Computed properties of Mg2PbF6 (P-31m)

The starting structure is a calculated one from the Alexandria database (agm005711630).

How was it computed?
VASP relaxed the cell in HSE06, with PBE PAW potentials (F, Mg, Pb_d), a 520 eV cutoff, Gaussian smearing of 0.02 eV, 25% exact exchange screened at 0.2 1/Å, and energies, forces and stresses corrected to twice the k-points along each axis by r2SCAN's change. That geometry also served for RPA@r2SCAN (VASP). A copy was also relaxed with r2SCAN (VASP).

Computing times, on virtual CPUs of a shared Intel Xeon server
Method | k-points | One run
HSE06 (VASP) | 3×3×3 | not given
r2SCAN (VASP) | 6×6×5 | not given
GLLB-SC (GPAW) | 6×6×5 | 70 s on 2 CPUs
mTASK (VASP) | 6×6×5 | not given
DD-RSH-CAM (VASP) | 3×3×3 | not given
RPA@r2SCAN (VASP) | n/a | not given
HSE06+BSE (VASP) | 5×5×4 | not given
One run is the wall time to compute the 9-atom cell from scratch, at fixed geometry with those k-points, plus any analysis of its bands, orbitals and charges, which differs between methods. One run of DD-RSH-CAM (VASP) leaves out the run for its permittivity. Semilocal runs correct the energies, forces and stresses of HSE06 (VASP) for a coarse k-mesh, and a single run's time leaves them out. The time of a method with +BSE in its name includes its semilocal bands and screening, but not the run whose gap it borrows. The RPA's time for a cell covers about twenty starts of its program, on the primitive cell and several k-meshes, which count as one run.

Spin-orbit coupling is left out of the properties listed below, though the crystal holds Pb. The RPA's numerical error is about 5 meV per atom in a crystal with a clear gap and 15 in one without, or at times three times that, so it doesn't resolve smaller differences. The HSE06 k-mesh is coarse, which can put its gap about 0.05 eV off.

Where are the atoms?
data_Mg2PbF6
_symmetry_space_group_name_H-M 'P-31m'
_symmetry_Int_Tables_number 162
_cell_length_a 5.281
_cell_length_b 5.281
_cell_length_c 5.255
_cell_angle_alpha 90
_cell_angle_beta 90
_cell_angle_gamma 120
loop_
_atom_site_label
_atom_site_fract_x
_atom_site_fract_y
_atom_site_fract_z
F1 0 0.3704 0.2943
Mg1 0.3333 0.6667 0.5
Pb1 0 0 0

What does the calculation predict?
Band gap (eV): HSE06 gives 6.77, r2SCAN gives 5.82
Formation energy (eV/atom): HSE06 gives −3.274, r2SCAN gives −3.425, RPA@r2SCAN gives −3.341
Volume per atom (Å³): HSE06 gives 14.10, r2SCAN gives 13.83
Bulk modulus (GPa): HSE06 gives 73, r2SCAN gives 77

The hybrid DD-RSH-CAM in the program VASP disagrees on the band gap, giving 9.40 eV. GLLB-SC in the program GPAW disagrees on the band gap, giving 8.66 eV. Excitons were added by the Bethe-Salpeter equation (HSE06+BSE, in VASP), on PBEsol bands moved rigidly to the gap of HSE06. In tests, such excitons' binding energies lay up to 35% above those of published calculations. The ions are held still. In a polar crystal their screening weakens the real binding, at times severalfold if it is well under 1 eV. The equation's k-mesh and limited bands can put its refractive index 5% off, or 10% near the absorption edge. HSE06's gap is often 1 to 3 eV too narrow in a wide-gap crystal, and about 1 eV in a thin film, which puts the excitons too low by as much, and an index up to 15% too high. In HSE06+BSE, the lowest direct exciton's binding energy is 1.35 eV, the lowest bright exciton's energy is 5.45 eV and the mean refractive index at 589 nm is 1.67. The binding energy counts from the smallest direct gap, and that exciton is bright.

What is known of its stability?
At 0 K, PBEsol in the program VASP finds no imaginary vibration at the zone centre.